Relaxed structures: Sr2Ge3O8

In Sr2Ge3O8, every O atom was replaced by S or Se. Each began in the structure of Sr2Ge3O8, and the atoms and the lattice relaxed within its symmetry.

Sr2Ge3O8 (C2/m), unstable to distortion according to a learned potential, relaxed in PBEsol (VASP):
{"group": "C2/m", "cell": {"a": 11.722, "b": 5.989, "c": 4.989, "beta": 109.86}, "sites": [["Ge", "2a", 0, 0, 0], ["Ge", "4h", 0, 0.2636, 0.5], ["O", "4i", 0.0944, 0, 0.3979], ["O", "4i", 0.103, 0.5, 0.4752], ["O", "8j", 0.0918, 0.2182, 0.8839], ["Sr", "4i", 0.222, 0.5, 0.1683]]}

Sr2Ge3O8 (C2/m), unstable to distortion according to a learned potential, relaxed in r2SCAN (VASP):
{"group": "C2/m", "cell": {"a": 11.784, "b": 5.978, "c": 4.983, "beta": 109.8}, "sites": [["Ge", "2a", 0, 0, 0], ["Ge", "4h", 0, 0.2635, 0.5], ["O", "4i", 0.0934, 0, 0.3973], ["O", "4i", 0.1019, 0.5, 0.4751], ["O", "8j", 0.0905, 0.218, 0.883], ["Sr", "4i", 0.2222, 0.5, 0.1689]]}

Sr2Ge3S8 (C2/m), unstable to distortion according to a learned potential, relaxed in PBEsol (VASP):
{"group": "C2/m", "cell": {"a": 14.089, "b": 7.17, "c": 6.148, "beta": 108.27}, "sites": [["Ge", "2a", 0, 0, 0], ["Ge", "4h", 0, 0.2601, 0.5], ["S", "4i", 0.1003, 0, 0.4], ["S", "4i", 0.1127, 0.5, 0.4767], ["S", "8j", 0.0968, 0.2321, 0.8903], ["Sr", "4i", 0.2339, 0.5, 0.1668]]}

Sr2Ge3S8 (C2/m), unstable to distortion according to a learned potential, relaxed in r2SCAN (VASP):
{"group": "C2/m", "cell": {"a": 14.242, "b": 7.251, "c": 6.166, "beta": 108.64}, "sites": [["Ge", "2a", 0, 0, 0], ["Ge", "4h", 0, 0.2622, 0.5], ["S", "4i", 0.0996, 0, 0.3982], ["S", "4i", 0.1104, 0.5, 0.4728], ["S", "8j", 0.0961, 0.23, 0.8901], ["Sr", "4i", 0.2333, 0.5, 0.1662]]}

Sr2Ge3Se8 (C2/m), unstable to distortion according to a learned potential, relaxed in PBEsol (VASP):
{"group": "C2/m", "cell": {"a": 14.701, "b": 7.48, "c": 6.527, "beta": 107.34}, "sites": [["Ge", "2a", 0, 0, 0], ["Ge", "4h", 0, 0.256, 0.5], ["Se", "4i", 0.1027, 0, 0.4009], ["Se", "4i", 0.1175, 0.5, 0.4826], ["Se", "8j", 0.0983, 0.2383, 0.8925], ["Sr", "4i", 0.2368, 0.5, 0.1684]]}
